Ca2Fe2N3 (C2/m)

The starting structure is a calculated one, made by putting other elements into a structure from the Materials Project or the Crystallography Open Database and relaxing it with the learned potential PET-OMat.

How was it computed?
The geometry is from r2SCAN (VASP, 520 eV cutoff) under symmetry constraints. Values from PBEsol (VASP) and the machine-learned potential PET-OMat-S follow a separate relaxation.

Computing times, on virtual CPUs of a shared Intel Xeon server
Method | k-points | One run
r2SCAN (VASP) | 12×12×7 | not given
r2SCAN (GPAW) | 12×12×7 | 23 min on 8 CPUs
PBEsol (VASP) | 12×12×7 | not given
SCAN+rVV10 (VASP) | 12×12×7 | not given
PET-OMat-S | n/a | under 1 s on 1 CPU
PBEsol+DMFT (w2dynamics) | 12×12×6 | not given
One run is the wall time to compute the 7-atom cell from scratch, at fixed geometry with those k-points, plus any analysis of its bands, orbitals and charges, which differs between methods. DMFT's k-points and times are for primitive cells, which can have fewer atoms, and one run covers its bands and all the iterations of its loop.

The properties listed below are for a state with no moment on Fe. The density of states is a broadened average over interpolated bands, and can be 20% or more from the value at the Fermi level itself. The k-mesh alone can make changes of about 3% in the density of states, so its trend here is hardly resolved.

Where are the atoms?
The crystal is monoclinic, C2/m (No. 12), with a = 9.825 Å, b = 3.262 Å, c = 5.588 Å, β = 106.2°. Its sites are N 2a (0, 0, 0), 4i (0.295, 0, 0.239); Ca 4i (0.606, 0, 0.317); Fe 4i (0.837, 0, 0.086).

What does the calculation predict?
Method | Formation energy (eV/atom) | Volume per atom (Å³) | Bulk modulus (GPa) | Density of states at E_F (states/eV per atom)
r2SCAN | −0.504 | 12.29 | n/a | 0.66
PBEsol | −0.692 | 12.02 | n/a | 0.61
PET-OMat-S | −0.589 | 12.71 | 94 | n/a

It has no band gap in r2SCAN, and the states at the Fermi level are mainly Fe d. In GPAW, r2SCAN gives a formation energy of −0.437 eV/atom. Dynamical mean-field theory (PBEsol+DMFT in w2dynamics; U = 7.2 eV and J = 0.82 eV on Fe d; a static U of 6 eV on N p) describes the paramagnet at 600 K. Such results depend on U and J, and some true Mott insulators stay metals. The paramagnet is a metal whose quasiparticles are damped, so its mass enhancement is rough. It has a mass enhancement of 2.2 and unscreened d moments of up to 1.1 μB.

What is known of its stability?
At 0 K, PET-OMat-S finds no imaginary vibration in a supercell of 56 atoms.